Relaxed structures: Ga4PAs3

In Ga4PAs3, every P atom was replaced by N or Sb. Each began in the structure of Ga4PAs3, and the atoms and the lattice relaxed within its symmetry.

Ga4NAs3 (I-42m), relaxed in PBE (VASP):
{"group": "I-42m", "cell": {"a": 5.466, "c": 10.752}, "sites": [["As", "2a", 0, 0, 0], ["As", "4d", 0, 0.5, 0.25], ["Ga", "8i", 0.2119, 0.2119, 0.612], ["N", "2b", 0, 0, 0.5]]}

Ga4NAs3 (I-42m), relaxed in LDA (SIESTA):
{"group": "I-42m", "cell": {"a": 5.364, "c": 10.553}, "sites": [["As", "2a", 0, 0, 0], ["As", "4d", 0, 0.5, 0.25], ["Ga", "8i", 0.2118, 0.2118, 0.612], ["N", "2b", 0, 0, 0.5]]}

Ga4SbAs3 (I-42m), relaxed in PBE (VASP):
{"group": "I-42m", "cell": {"a": 5.872, "c": 11.725}, "sites": [["As", "2a", 0, 0, 0], ["As", "4d", 0, 0.5, 0.25], ["Ga", "8i", 0.2383, 0.2383, 0.1291], ["Sb", "2b", 0, 0, 0.5]]}

Ga4SbAs3 (I-42m), relaxed in LDA (SIESTA):
{"group": "I-42m", "cell": {"a": 5.751, "c": 11.482}, "sites": [["As", "2a", 0, 0, 0], ["As", "4d", 0, 0.5, 0.25], ["Ga", "8i", 0.2383, 0.2383, 0.1291], ["Sb", "2b", 0, 0, 0.5]]}
